Relaxed structures: Sn2GeZnO4

In Sn2GeZnO4, every O atom was replaced by S or Se. Each began in the structure of Sn2GeZnO4, and the atoms and the lattice relaxed within its symmetry.

Sn2GeZnO4 (Pm), relaxed in r2SCAN+rVV10:
{"group": "Pm", "cell": {"a": 4.571, "b": 3.234, "c": 9.342, "beta": 101.58}, "sites": [["Ge", "1a", 0.7291, 0, 0.8047], ["O", "1a", 0.0949, 0, 0.0922], ["O", "1a", 0.6893, 0, 0.6018], ["O", "1b", 0.1979, 0.5, 0.3617], ["O", "1b", 0.9842, 0.5, 0.8315], ["Sn", "1a", 0.9215, 0, 0.2807], ["Sn", "1b", 0.334, 0.5, 0.0208], ["Zn", "1b", 0.549, 0.5, 0.5066]]}

Sn2GeZnO4 (Pm), relaxed in rVV10:
{"group": "Pm", "cell": {"a": 4.66, "b": 3.328, "c": 9.532, "beta": 100.45}, "sites": [["Ge", "1a", 0.7439, 0, 0.8058], ["O", "1a", 0.1007, 0, 0.0913], ["O", "1a", 0.673, 0, 0.6003], ["O", "1b", 0.0006, 0.5, 0.8256], ["O", "1b", 0.1972, 0.5, 0.3625], ["Sn", "1a", 0.925, 0, 0.282], ["Sn", "1b", 0.3359, 0.5, 0.0176], ["Zn", "1b", 0.5238, 0.5, 0.5149]]}

Sn2GeZnS4 (Pm), relaxed in rVV10:
{"group": "Pm", "cell": {"a": 4.729, "b": 3.875, "c": 10.754, "beta": 91.2}, "sites": [["Ge", "1a", 0.2096, 0, 0.7998], ["S", "1a", 0.3379, 0, 0.5841], ["S", "1a", 0.9301, 0, 0.0709], ["S", "1b", 0.7817, 0.5, 0.3694], ["S", "1b", 0.8763, 0.5, 0.7733], ["Sn", "1a", 0.145, 0, 0.3233], ["Sn", "1b", 0.5904, 0.5, 0.0054], ["Zn", "1b", 0.6291, 0.5, 0.5738]]}

Sn2GeZnSe4 (Pm), relaxed in rVV10:
{"group": "Pm", "cell": {"a": 4.677, "b": 4.084, "c": 11.54, "beta": 95.72}, "sites": [["Ge", "1a", 0.2503, 0, 0.804], ["Se", "1a", 0.0114, 0, 0.0755], ["Se", "1a", 0.3121, 0, 0.5873], ["Se", "1b", 0.6945, 0.5, 0.3562], ["Se", "1b", 0.8903, 0.5, 0.7765], ["Sn", "1a", 0.0981, 0, 0.3293], ["Sn", "1b", 0.6303, 0.5, 0.0042], ["Zn", "1b", 0.6129, 0.5, 0.567]]}
